Relaxed structures: Sr4AuGa

Films of Sr4AuGa were cut with (110) or (101) faces. Each has the bulk's composition, and bare surfaces. The in-plane lattice was held at the bulk's, and all atoms relaxed.

Sr4AuGa (P4/mmm), relaxed in PBEsol (GPAW):
{"group": "P4/mmm", "cell": {"a": 3.848, "c": 14.252}, "sites": [["Au", "1a", 0, 0, 0], ["Ga", "1d", 0.5, 0.5, 0.5], ["Sr", "2g", 0, 0, 0.3688], ["Sr", "2h", 0.5, 0.5, 0.1254]]}

The (110) surface of Sr4AuGa (P4/mmm), 10.9 Å film, relaxed in PBEsol (GPAW):
24
Lattice="14.2516 0 0 0 5.442 0 0 0 21.1631" pbc="T T F"
Sr 5.203 2.721 6.429
Sr 9.049 2.721 6.429
Sr 1.827 0 6.498
Sr 12.424 0 6.498
Ga 7.126 0 6.717
Au 0 2.721 6.766
Ga 7.126 2.721 9.027
Au 0 0 9.102
Sr 5.21 0 9.266
Sr 9.042 0 9.266
Sr 1.815 2.721 9.272
Sr 12.436 2.721 9.272
Sr 1.815 0 11.891
Sr 12.436 0 11.891
Sr 5.21 2.721 11.897
Sr 9.042 2.721 11.897
Ga 7.126 0 12.136
Au 0 2.721 12.062
Au 0 0 14.397
Ga 7.126 2.721 14.446
Sr 5.203 0 14.734
Sr 9.049 0 14.734
Sr 1.827 2.721 14.665
Sr 12.424 2.721 14.665

The (101) surface of Sr4AuGa (P4/mmm), 11.1 Å film, relaxed in PBEsol (GPAW):
18
Lattice="14.762 0 0 0 3.8481 0 0 0 23.2135" pbc="T T F"
Sr 8.397 0 6.523
Sr 0.558 1.924 6.545
Ga 6.634 1.924 8.196
Au 13.804 0 8.351
Sr 4.142 0 9.054
Sr 11.481 1.924 9.105
Sr 7.735 0 10.442
Sr 0.291 1.924 10.394
Au 12.756 0 11.607
Ga 5.375 1.924 11.607
Sr 3.014 0 12.771
Sr 10.458 1.924 12.82
Sr 14.03 1.924 14.109
Sr 6.607 0 14.16
Au 11.707 0 14.863
Ga 4.115 1.924 15.017
Sr 2.352 0 16.691
Sr 10.191 1.924 16.668
